Magnetic moments of Na2ZnV3O8 (R-3m)

The starting structure is that of Li2MgMn3O8 (R-3m), with Mn replaced by V, Mg replaced by Zn, and Li replaced by Na.

VASP relaxed the atoms and the lattice in PBE+U, with PBE PAW potentials (O, Na_pv, V_pv, Zn), a 520 eV cutoff, Gaussian smearing of 0.05 eV, U = 3.25 eV on V d and 5×5×5 k-points along the computed cell's own vectors. r2SCAN was run once at that geometry, with no U, from the same starting spins. The spins are collinear and spin–orbit coupling is left out, so no moment has an orbital part. An atom's moment is the part within a sphere round it, so the atoms' moments needn't add up to the cell's. In a test, such moments on V to Ni lay typically 0.2 to 0.4 μB from measured ordered moments. In a test, a search of spin orders like the one below ended with antiparallel spins for three in four known antiferromagnets, and with parallel ones for seven in eight ferromagnets.

Computing times, on virtual CPUs of a shared server
Method | k-points | Work | Runs | Total CPU time
PBE+U (VASP) | 5×5×5 | 1 cell of 14 atoms, relaxed | 5 | 2.2 h
r2SCAN (VASP) | 5×5×5 | 1 cell of 14 atoms, fixed geometry | 1 | 25 min
A total includes any relaxation, mostly from another method's geometry, and further runs for band edges, spin states, other properties or references, whose cells and meshes can differ.

A machine-learned potential finds that the relaxed structure, once disturbed, distorts and gains about 12 meV per atom or more. The PBE+U formation energy is against the pure elements, each relaxed by the same method but with no U on V. It includes the fitted corrections of Wang et al. (2021) that the Materials Project uses: −0.687 eV for each O and −1.700 eV for each V. In a test on known compounds, such values lay typically 0.05 eV per atom from measured enthalpies, and over 0.18 in one case of ten. It doesn't show whether the crystal is stable against other compounds.

Property | Method and value
Net spin moment of the 14-atom cell | PBE+U gives 3.00 μB, r2SCAN gives 3.00 μB
Formation energy | PBE+U gives −2.252 eV/atom
Volume | PBE+U gives 11.90 Å³ per atom

In PBE+U the state given has parallel spins, and a gap at the computed k-points. Its spins started with sizes of 3 μB on V. The crystal was first relaxed from a start with parallel spins, and two other patterns of signs were then tried at that geometry. The first state is the one given. The nearest other had antiparallel spins that cancel, and lay within 1 meV per atom of V of it, above or below. So small a difference leaves the true order open. The relaxation kept the symmetry of the atoms and their starting spins. Any distortions of under 0.02 Å were then averaged out.

The crystal is trigonal (R-3m). Its 14-atom cell in fractional coordinates:
a, b, c = 6.305, 6.305, 6.305 Å; α, β, γ = 57.41°, 57.41°, 57.41°
O 0.2674 0.2674 0.2674
O 0.2579 0.689 0.2579
O 0.2579 0.2579 0.689
O 0.689 0.2579 0.2579
O 0.311 0.7421 0.7421
O 0.7421 0.7421 0.311
O 0.7421 0.311 0.7421
O 0.7326 0.7326 0.7326
Na 0.1268 0.1268 0.1268
Na 0.8732 0.8732 0.8732
V 0 0.5 0.5
V 0.5 0.5 0
V 0.5 0 0.5
Zn 0.5 0.5 0.5

Spin moments in μB, in the same order of atoms:
PBE+U: −0.01 −0.03 −0.03 −0.03 −0.03 −0.03 −0.03 −0.01 0.00 0.00 1.04 1.04 1.04 0.00
r2SCAN: −0.05 −0.05 −0.05 −0.05 −0.05 −0.05 −0.05 −0.05 0.00 0.00 1.08 1.08 1.08 0.00